Relaxed structures: WMoS2Se2

A uniaxial stress strained WMoS2Se2 along [100]. Positive strain is tensile. Indices refer to the conventional cell of the ordered crystal (Pm). On the hexagonal axes of the simpler crystal in which Mo and W aren't told apart, [100] is of the type <10-10>. The atoms and the rest of the lattice relaxed, so that the only stress is the imposed one.

WMoS2Se2 (Pm), relaxed in PBE+D3(BJ):
{"group": "Pm", "cell": {"a": 5.576, "b": 3.219, "c": 6.455, "beta": 106.73}, "sites": [["Mo", "1b", 0.4981, 0.5, 0.9914], ["S", "1a", 0.5813, 0, 0.7432], ["S", "1b", 0.0809, 0.5, 0.7431], ["Se", "1a", 0.7556, 0, 0.2681], ["Se", "1b", 0.2563, 0.5, 0.2676], ["W", "1a", 0.9958, 0, 0.9906]]}

WMoS2Se2 (Pm), +1.5% uniaxial strain along [100], relaxed in PBE+D3(BJ):
{"group": "Pm", "cell": {"a": 5.66, "b": 3.21, "c": 6.437, "beta": 106.83}, "sites": [["Mo", "1b", 0.4975, 0.5, 0.9914], ["S", "1a", 0.5829, 0, 0.7435], ["S", "1b", 0.0823, 0.5, 0.7434], ["Se", "1a", 0.7549, 0, 0.2679], ["Se", "1b", 0.2554, 0.5, 0.2673], ["W", "1a", 0.9949, 0, 0.9905]]}

WMoS2Se2 (Pm), +3% uniaxial strain along [100], relaxed in PBE+D3(BJ):
{"group": "Pm", "cell": {"a": 5.743, "b": 3.201, "c": 6.417, "beta": 106.94}, "sites": [["Mo", "1b", 0.497, 0.5, 0.9914], ["S", "1a", 0.5845, 0, 0.7437], ["S", "1b", 0.0835, 0.5, 0.7436], ["Se", "1a", 0.7543, 0, 0.2677], ["Se", "1b", 0.2544, 0.5, 0.2671], ["W", "1a", 0.9942, 0, 0.9905]]}

WMoS2Se2 (Pm), +4.5% uniaxial strain along [100], relaxed in PBE+D3(BJ):
{"group": "Pm", "cell": {"a": 5.827, "b": 3.193, "c": 6.399, "beta": 107.09}, "sites": [["Mo", "1b", 0.4966, 0.5, 0.9914], ["S", "1a", 0.5858, 0, 0.7439], ["S", "1b", 0.0845, 0.5, 0.7439], ["Se", "1a", 0.7538, 0, 0.2676], ["Se", "1b", 0.2537, 0.5, 0.2668], ["W", "1a", 0.9934, 0, 0.9904]]}

WMoS2Se2 (Pm), +4.5% uniaxial strain along [100], other dimensions held, relaxed in PBE+D3(BJ):
{"group": "Pm", "cell": {"a": 5.827, "b": 3.219, "c": 6.48, "beta": 107.44}, "sites": [["Mo", "1b", 0.4969, 0.5, 0.9915], ["S", "1a", 0.5842, 0, 0.747], ["S", "1b", 0.0828, 0.5, 0.747], ["Se", "1a", 0.7553, 0, 0.2643], ["Se", "1b", 0.2551, 0.5, 0.2636], ["W", "1a", 0.9937, 0, 0.9905]]}
